Relaxed structures: Ge3Si3N8

Hydrostatic pressure was applied to Ge3Si3N8. The atoms and the lattice relaxed at each pressure.

Ge3Si3N8 (P-6), at 5 GPa, relaxed in PBE (VASP):
{"group": "P-6", "cell": {"a": 7.82, "c": 2.993}, "sites": [["Ge", "3k", 0.1682, 0.3987, 0.5], ["N", "1d", "1/3", "2/3", 0.5], ["N", "1e", "2/3", "1/3", 0], ["N", "3j", 0.0151, 0.3114, 0], ["N", "3k", 0.3469, 0.3081, 0.5], ["Si", "3j", 0.4136, 0.2402, 0]]}

Ge3Si3N8 (P-6), at 10 GPa, relaxed in PBE (VASP):
{"group": "P-6", "cell": {"a": 7.758, "c": 2.974}, "sites": [["Ge", "3k", 0.1663, 0.3984, 0.5], ["N", "1d", "1/3", "2/3", 0.5], ["N", "1e", "2/3", "1/3", 0], ["N", "3j", 0.0133, 0.308, 0], ["N", "3k", 0.3485, 0.3118, 0.5], ["Si", "3j", 0.4139, 0.2427, 0]]}

Ge3Si3N8 (P-6), at 15 GPa, relaxed in PBE (VASP):
{"group": "P-6", "cell": {"a": 7.698, "c": 2.956}, "sites": [["Ge", "3k", 0.1641, 0.3981, 0.5], ["N", "1d", "1/3", "2/3", 0.5], ["N", "1e", "2/3", "1/3", 0], ["N", "3j", 0.0114, 0.3035, 0], ["N", "3k", 0.3507, 0.3164, 0.5], ["Si", "3j", 0.4142, 0.2453, 0]]}

Ge3Si3N8 (P-6), at 20 GPa, relaxed in PBE (VASP):
{"group": "P-6", "cell": {"a": 7.638, "c": 2.94}, "sites": [["Ge", "3k", 0.1614, 0.3977, 0.5], ["N", "1d", "1/3", "2/3", 0.5], ["N", "1e", "2/3", "1/3", 0], ["N", "3j", 0.0092, 0.2974, 0], ["N", "3k", 0.3539, 0.3223, 0.5], ["Si", "3j", 0.4145, 0.2484, 0]]}
